Computed properties of ZrNi2Te3 (P21/m)

This crystal was built from TiNi2Te3 (P21/m) by replacing Ti by Zr.

We optimised the atoms and lattice with plane-wave r2SCAN+D3(BJ) in VASP, keeping the symmetry. For comparison we relaxed it with rev-vdW-DF2 (VASP) and BEEF-vdW (VASP).

Computing times, on virtual CPUs of a shared Intel Xeon server
Method | k-points | One run
r2SCAN+D3(BJ) (VASP) | 4×8×3 | not given
rev-vdW-DF2 (VASP) | 4×8×3 | not given
BEEF-vdW (VASP) | 4×8×3 | not given
PBEsol+DMFT (w2dynamics) | 10×6×4 | 12 min on 16 CPUs
One run is the wall time to compute the 12-atom cell from scratch, at fixed geometry with those k-points, plus any analysis of its bands, orbitals and charges, which differs between methods. DMFT's k-points and times are for primitive cells, which can have fewer atoms, and one run covers its bands and all the iterations of its loop.

The properties listed below are for a state with no moment on Ni. BEEF-vdW is a GGA with nonlocal correlation for dispersion forces, fitted with surface chemistry in mind. The density of states is a broadened average over interpolated bands, and can be 20% or more from the value at the Fermi level itself.

Monoclinic, P21/m (No. 11), with a = 7.308 Å, b = 3.891 Å, c = 10.223 Å, β = 103.7°
Zr 2e (0.791, 1/4, 0.3034)
Ni 2e (0.043, 3/4, 0.4283), 2e (0.591, 3/4, 0.0912)
Te 2e (0.410, 1/4, 0.1536), 2e (0.267, 1/4, 0.4849), 2e (0.044, 1/4, 0.8350)

Formation energy (eV/atom): r2SCAN+D3(BJ) gives −0.597, rev-vdW-DF2 gives −0.535, BEEF-vdW gives −0.529
Volume per atom (Å³): r2SCAN+D3(BJ) gives 23.53, rev-vdW-DF2 gives 23.53, BEEF-vdW gives 25.19
Density of states within 0.4 eV of E_F (states/eV per atom): r2SCAN+D3(BJ) gives 0.77, rev-vdW-DF2 gives 0.81, BEEF-vdW gives 0.89

It has no band gap in r2SCAN+D3(BJ), and the states at the Fermi level are mainly Ni d and Te p. Dynamical mean-field theory (PBEsol+DMFT in w2dynamics; U = 8.5 eV and J = 0.93 eV on Ni d; a static U of 2 eV on Te p) describes the paramagnet at 600 K. Such results depend on U and J, and some true Mott insulators stay metals. The paramagnet is a Fermi liquid. It has a mass enhancement of 1.4 and no large unscreened d moment.